Monoclinic Sr4V3O10 from first principles

The starting structure is Materials Project mp-21303.

VASP relaxed the atoms and the lattice in PBE+U, with PBE PAW potentials (O, V_pv, Sr_sv), a 520 eV cutoff, Gaussian smearing of 0.05 eV, U = 3.25 eV on V d and 6×6×6 k-points along the computed cell's own vectors. r2SCAN was run once at that geometry, with no U, from the same starting spins. The spins are collinear and spin–orbit coupling is left out, so no moment has an orbital part. An atom's moment is the part within a sphere round it, so the atoms' moments needn't add up to the cell's. In a test, such moments on V to Ni lay typically 0.2 to 0.4 μB from measured ordered moments. In a test, a search of spin orders like the one below ended with antiparallel spins for three in four known antiferromagnets, and with parallel ones for seven in eight ferromagnets.

Computing times, on virtual CPUs of a shared Intel Xeon server
Method | k-points | Work | Runs | Total CPU time
PBE+U (VASP) | 6×6×6 | 1 cell of 17 atoms, relaxed | 18 | 50 h
r2SCAN (VASP) | 6×6×6 | 1 cell of 17 atoms, fixed geometry | 1 | 4.6 h
A total includes any relaxation, mostly from another method's geometry, and further runs for band edges, spin states, other properties or references, whose cells and meshes can differ.

The relaxed crystal lies within 0.1 Å of the higher symmetry I4/mmm. In a test of crystals so near a higher symmetry, about one in twenty had stopped over 1 meV per atom short of its minimum. The PBE+U formation energy is against the pure elements, each relaxed by the same method but with no U on V. It includes the fitted corrections of Wang et al. (2021) that the Materials Project uses: −0.687 eV for each O and −1.700 eV for each V. In a test on known compounds, such values lay typically 0.05 eV per atom from measured enthalpies, and over 0.18 in one case of ten. It doesn't show whether the crystal is stable against other compounds.

The crystal is monoclinic, C2/m (No. 12), with a = 5.602 Å, b = 5.618 Å, c = 14.102 Å, β = 101.2°. These and the sites are of the conventional cell, and the computed one has 17 atoms.

Element | Site | Position | Spin moment in PBE+U (μB) | Spin moment in r2SCAN (μB)
O | 4i | 0.2092, 0, 0.4173 | −0.04 | −0.02
O | 8j | 0.3913, 0.2502, 0.2773 | 0.02 | 0.00
O | 4i | 0.0756, 0, 0.1395 | −0.04 | −0.07
O | 4e | 1/4, 1/4, 0 | 0.00 | −0.03
V | 4i | 0.1432, 0, 0.2806 | 0.99 | 0.99
V | 2a | 0, 0, 0 | 0.98 | 1.06
Sr | 4i | 0.2989, 0, 0.6004 | 0.00 | 0.00
Sr | 4i | 0.5718, 0, 0.1376 | 0.00 | 0.00

Property | Method and value
Net spin moment of the 17-atom cell | PBE+U gives 3.00 μB, r2SCAN gives 3.00 μB
Formation energy | PBE+U gives −2.952 eV/atom
Volume | PBE+U gives 12.80 Å³ per atom

In PBE+U the state given has parallel spins, and a gap at the computed k-points. Its spins started with sizes of 3 μB on V. The crystal was first relaxed from a start with parallel spins, and two other patterns of signs were then tried at that geometry. The first state was taken further. The nearest other had antiparallel spins that don't cancel, with a net moment of 1.05 μB for this cell, and lay 7 meV per atom of V above it. So small a difference leaves the true order open. While the symmetry was kept, the lowest of these states had partly filled d levels and no gap. So it was relaxed again with no symmetry, which lets the d orbitals fill otherwise. That lowered it by 7 meV per atom, and gave the structure and values here. The orders weren't compared again. Any distortions of under 0.02 Å were then averaged out. The crystal started in the space group I4/mmm and ended in C2/m. That change may belong to this one state at 0 K, and need not be seen in a sample.